Trigonal Ti2CrNiO6 from first principles

The starting structure is that of MnNiTi2O6 (R3), with Mn replaced by Cr.

VASP relaxed the atoms and the lattice in PBE+U, with PBE PAW potentials (O, Ti_pv, Cr_pv, Ni_pv), a 520 eV cutoff, Gaussian smearing of 0.05 eV, U = 3.7 eV on Cr d, U = 6.2 eV on Ni d and 6×6×6 k-points along the computed cell's own vectors. r2SCAN was run once at that geometry, with no U, from the same starting spins. Its potential for Cr has the 3p shell in the core. The spins are collinear and spin–orbit coupling is left out, so no moment has an orbital part. An atom's moment is the part within a sphere round it, so the atoms' moments needn't add up to the cell's. In a test, such moments on V to Ni lay typically 0.2 to 0.4 μB from measured ordered moments. In a test, a search of spin orders like the one below ended with antiparallel spins for three in four known antiferromagnets, and with parallel ones for seven in eight ferromagnets.

Computing times, on virtual CPUs of a shared Intel Xeon server
Method | k-points | Work | Runs | Total CPU time
PBE+U (VASP) | 6×6×6 | 1 cell of 10 atoms, relaxed | 18 | 2.3 h
r2SCAN (VASP) | 6×6×6 | 1 cell of 10 atoms, fixed geometry | 1 | 18 min
A total includes any relaxation, mostly from another method's geometry, and further runs for band edges, spin states, other properties or references, whose cells and meshes can differ.

In a metal, r2SCAN tends to overstate moments. The PBE+U formation energy is against the pure elements, each relaxed by the same method but with no U on Cr or Ni. It includes the fitted corrections of Wang et al. (2021) that the Materials Project uses: −0.687 eV for each O, −1.999 eV for each Cr and −2.541 eV for each Ni. In a test on known compounds, such values lay typically 0.05 eV per atom from measured enthalpies, and over 0.18 in one case of ten. It doesn't show whether the crystal is stable against other compounds.

The crystal is trigonal, R3 (No. 146, hexagonal axes), with a = 5.086 Å, c = 14.054 Å. These and the sites are of the conventional cell, and the computed one has 10 atoms.

Element | Site | Position | Spin moment in PBE+U (μB) | Spin moment in r2SCAN (μB)
O | 9b | 0.3529, 0.3255, 0.0865 | −0.05 | −0.06
O | 9b | 0.3109, 0.0144, 0.2480 | −0.05 | −0.06
Ti | 3a | 0, 0, 0.8540 | 0.33 | 0.32
Ti | 3a | 0, 0, 0.1445 | 0.27 | 0.26
Cr | 3a | 0, 0, 0.3484 | 3.29 | 3.19
Ni | 3a | 0, 0, 0.6491 | −1.75 | −1.55

Property | Method and value
Net spin moment of the 10-atom cell | PBE+U gives 2.00 μB, r2SCAN gives 2.00 μB
Formation energy | PBE+U gives −2.716 eV/atom
Volume | PBE+U gives 10.49 Å³ per atom

In PBE+U the state given has antiparallel spins that don't cancel, and no gap or one of under 0.1 eV. Its spins started with sizes of 0.6 μB on some of the Ti, 4 μB on Cr and 1 μB on Ni. The crystal was first relaxed from a start with parallel spins, and two other patterns of signs were then tried at that geometry. The lower lay 10 meV per atom of Cr, Ni or Ti below the first state, so it was relaxed in its turn and is the one given. The first had parallel spins, with a net moment of 6.00 μB for this cell. An order that wasn't tried may lie lower. The relaxation kept the symmetry of the atoms and their starting spins. Any distortions of under 0.02 Å were then averaged out.